ZrSn3Te5Se3 (P1)

This crystal was derived from ZrSn3Se8 (P2/m; itself made from SnSe2 by substitution) by replacing 62.5% of the Se by Te in an ordered pattern.

How was it computed?
The geometry is from rVV10 (our DFT code, 420 eV cutoff). Single-point runs followed with the hybrid HSE06 (our DFT code).

Computing times, on virtual CPUs of a shared Intel Xeon server
Method | k-points | One run
rVV10 (our DFT code) | 5×4×4 | 2.5 min on 2 CPUs
OFR2 (VASP) | 5×4×4 | not given
HSE06 (our DFT code) | 5×4×4 | 3.4 min on 8 CPUs
One run is the wall time to compute the 12-atom cell from scratch, at fixed geometry with those k-points, plus any analysis of its bands, orbitals and charges, which differs between methods.

HSE06 tends to make a metal's bands too wide and its moments too large, so a GGA is often nearer to measurement. The density of states is a broadened average over interpolated bands, and can be 20% or more from the value at the Fermi level itself. The geometry comes from the rVV10 functional, which tends to make lattice constants too large, by up to about 3%.

Where are the atoms?
data_ZrSn3Te5Se3
_symmetry_space_group_name_H-M 'P1'
_symmetry_Int_Tables_number 1
_cell_length_a 5.937
_cell_length_b 7.315
_cell_length_c 8.722
_cell_angle_alpha 89.27
_cell_angle_beta 84.16
_cell_angle_gamma 88.83
loop_
_atom_site_label
_atom_site_fract_x
_atom_site_fract_y
_atom_site_fract_z
Te1 0.3026 0.1958 0.9758
Te2 0.6975 0.3417 0.7942
Te3 0.3059 0.1704 0.4964
Se1 0.761 0.3249 0.2252
Te4 0.3056 0.6458 0.2271
Se2 0.7537 0.8424 0.0296
Se3 0.2141 0.6373 0.7414
Te5 0.6789 0.8468 0.5163
Zr1 0.9877 0.5344 0.0048
Sn1 0.0036 0.9823 0.7574
Sn2 0.0205 0.9899 0.268
Sn3 0.9689 0.4884 0.4638

What does the calculation predict?
Property | Method and value
Formation energy (eV/atom) | rVV10 gives −0.359
Volume per atom (Å³) | rVV10 gives 31.40
Bulk modulus (GPa) | rVV10 gives 31
Density of states within 0.4 eV of E_F (states/eV per atom) | rVV10 gives 0.54, HSE06 gives 0.38

It has no band gap in rVV10, and the states at the Fermi level are mainly Te p and Se p. It has none in HSE06 either. Local-orbital LDA in the program CP2K disagrees on the volume per atom, giving 28.13 Å³. r2SCAN+rVV10 in our DFT code has no result, as its relaxation didn't settle in 14 steps.

What is known of its stability?
At 0 K, rVV10 finds no imaginary vibration at the zone centre. Its rVV10 energy of mixing from ZrSn3Se8 and ZrSn3Te8 in the P2/m structure is −14 meV/atom.